Relaxed structures: Te

Hydrostatic pressure was applied to Te. The atoms and the lattice relaxed at each pressure.

Te (P3121), relaxed in B1WC (VASP):
{"group": "P3_121", "cell": {"a": 4.373, "c": 5.905}, "sites": [["Te", "3a", 0, 0.2693, "2/3"]]}

Te (P3121), at 0.5 GPa, relaxed in r2SCAN (VASP):
{"group": "P3_121", "cell": {"a": 4.519, "c": 5.932}, "sites": [["Te", "3a", 0, 0.2612, "2/3"]]}

Te (P3121), at 0.5 GPa, relaxed in PBEsol (VASP):
{"group": "P3_121", "cell": {"a": 4.283, "c": 5.962}, "sites": [["Te", "3a", 0, 0.2872, "2/3"]]}

Te (P3121), at 0.5 GPa, relaxed in LDA (Quantum ESPRESSO):
{"group": "P3_121", "cell": {"a": 4.24, "c": 5.913}, "sites": [["Te", "3a", 0, 0.2945, "2/3"]]}

Te (P3121), at 0.5 GPa, relaxed in r2SCAN+D3(BJ) (VASP):
{"group": "P3_121", "cell": {"a": 4.409, "c": 5.947}, "sites": [["Te", "3a", 0, 0.2696, "2/3"]]}

Te (P3121), at 0.5 GPa, relaxed in B1WC (VASP):
{"group": "P3_121", "cell": {"a": 4.332, "c": 5.913}, "sites": [["Te", "3a", 0, 0.2722, "2/3"]]}

Te (P3121), at 0.5 GPa, relaxed in HSE06 (VASP):
{"group": "P3_121", "cell": {"a": 4.538, "c": 5.843}, "sites": [["Te", "3a", 0, 0.2569, "2/3"]]}

Te (P3121), at 1 GPa, relaxed in r2SCAN (VASP):
{"group": "P3_121", "cell": {"a": 4.457, "c": 5.942}, "sites": [["Te", "3a", 0, 0.2659, "2/3"]]}

Te (P3121), at 1 GPa, relaxed in PBEsol (VASP):
{"group": "P3_121", "cell": {"a": 4.256, "c": 5.961}, "sites": [["Te", "3a", 0, 0.2894, "2/3"]]}

Te (P3121), at 1 GPa, relaxed in LDA (Quantum ESPRESSO):
{"group": "P3_121", "cell": {"a": 4.218, "c": 5.911}, "sites": [["Te", "3a", 0, 0.2963, "2/3"]]}

Te (P3121), at 1 GPa, relaxed in r2SCAN+D3(BJ) (VASP):
{"group": "P3_121", "cell": {"a": 4.366, "c": 5.951}, "sites": [["Te", "3a", 0, 0.273, "2/3"]]}

Te (P3121), at 1 GPa, relaxed in B1WC (VASP):
{"group": "P3_121", "cell": {"a": 4.296, "c": 5.918}, "sites": [["Te", "3a", 0, 0.2746, "2/3"]]}

Te (P3121), at 1 GPa, relaxed in HSE06 (VASP):
{"group": "P3_121", "cell": {"a": 4.468, "c": 5.862}, "sites": [["Te", "3a", 0, 0.2613, "2/3"]]}

Te (P3121), at 1.5 GPa, relaxed in r2SCAN (VASP):
{"group": "P3_121", "cell": {"a": 4.409, "c": 5.948}, "sites": [["Te", "3a", 0, 0.2696, "2/3"]]}

Te (P3121), at 1.5 GPa, relaxed in PBEsol (VASP):
{"group": "P3_121", "cell": {"a": 4.231, "c": 5.962}, "sites": [["Te", "3a", 0, 0.2914, "2/3"]]}

Te (P3121), at 1.5 GPa, relaxed in LDA (Quantum ESPRESSO):
{"group": "P3_121", "cell": {"a": 4.198, "c": 5.909}, "sites": [["Te", "3a", 0, 0.2977, "2/3"]]}

Te (P3121), at 1.5 GPa, relaxed in r2SCAN+D3(BJ) (VASP):
{"group": "P3_121", "cell": {"a": 4.329, "c": 5.954}, "sites": [["Te", "3a", 0, 0.2759, "2/3"]]}

Te (P3121), at 1.5 GPa, relaxed in B1WC (VASP):
{"group": "P3_121", "cell": {"a": 4.264, "c": 5.923}, "sites": [["Te", "3a", 0, 0.2768, "2/3"]]}

Te (P3121), at 1.5 GPa, relaxed in HSE06 (VASP):
{"group": "P3_121", "cell": {"a": 4.413, "c": 5.876}, "sites": [["Te", "3a", 0, 0.2649, "2/3"]]}

Te (P3121), at 2 GPa, relaxed in r2SCAN (VASP):
{"group": "P3_121", "cell": {"a": 4.368, "c": 5.953}, "sites": [["Te", "3a", 0, 0.273, "2/3"]]}

Te (P3121), at 2 GPa, relaxed in PBEsol (VASP):
{"group": "P3_121", "cell": {"a": 4.208, "c": 5.961}, "sites": [["Te", "3a", 0, 0.2932, "2/3"]]}

Te (P3121), at 2 GPa, relaxed in LDA (Quantum ESPRESSO):
{"group": "P3_121", "cell": {"a": 4.178, "c": 5.907}, "sites": [["Te", "3a", 0, 0.2993, "2/3"]]}

Te (P3121), at 2 GPa, relaxed in r2SCAN+D3(BJ) (VASP):
{"group": "P3_121", "cell": {"a": 4.298, "c": 5.955}, "sites": [["Te", "3a", 0, 0.2785, "2/3"]]}

Te (P3121), at 2 GPa, relaxed in B1WC (VASP):
{"group": "P3_121", "cell": {"a": 4.236, "c": 5.926}, "sites": [["Te", "3a", 0, 0.2787, "2/3"]]}

Te (P3121), at 2 GPa, relaxed in HSE06 (VASP):
{"group": "P3_121", "cell": {"a": 4.367, "c": 5.886}, "sites": [["Te", "3a", 0, 0.2678, "2/3"]]}
